Relaxed structures: VWFe2

Films of VWFe2 with (110) faces were cut to different thicknesses. Each has the bulk's composition, and bare surfaces. The in-plane lattice was held at the bulk's, and all atoms relaxed.

The (110) surface of VWFe2 (P4/mmm), 3.9 Å film, spin-polarized, relaxed in PBEsol (doubtful):
8
Lattice="6.3819 0 0 0 3.8772 0 0 0 14.9404" pbc="T T F"
V 0 1.939 6.24
W 3.191 1.939 6.649
Fe 1.247 0 6.759
Fe 5.134 0 6.759
Fe 1.247 1.939 8.181
Fe 5.134 1.939 8.181
W 3.191 0 8.292
V 0 0 8.7

The (110) surface of VWFe2 (P4/mmm), 5.8 Å film, spin-polarized, relaxed in PBEsol:
12
Lattice="6.3819 0 0 0 3.8772 0 0 0 16.8807" pbc="T T F"
V 0 1.939 6.371
Fe 1.435 0 6.606
Fe 4.947 0 6.606
W 3.191 1.939 6.602
V 0 0 8.44
W 3.191 0 8.44
Fe 1.346 1.939 8.44
Fe 5.036 1.939 8.44
Fe 1.435 0 10.274
Fe 4.947 0 10.274
W 3.191 1.939 10.278
V 0 1.939 10.51

The (110) surface of VWFe2 (P4/mmm), 7.8 Å film, relaxed in PBEsol:
16
Lattice="6.3819 0 0 0 3.8772 0 0 0 18.8211" pbc="T T F"
V 0 1.939 6.339
Fe 1.445 0 6.607
Fe 4.936 0 6.607
W 3.191 1.939 6.666
V 0 0 8.372
Fe 1.349 1.939 8.439
Fe 5.033 1.939 8.439
W 3.191 0 8.504
W 3.191 1.939 10.317
Fe 1.349 0 10.382
Fe 5.033 0 10.382
V 0 1.939 10.449
W 3.191 0 12.155
Fe 1.445 1.939 12.214
Fe 4.936 1.939 12.214
V 0 0 12.482
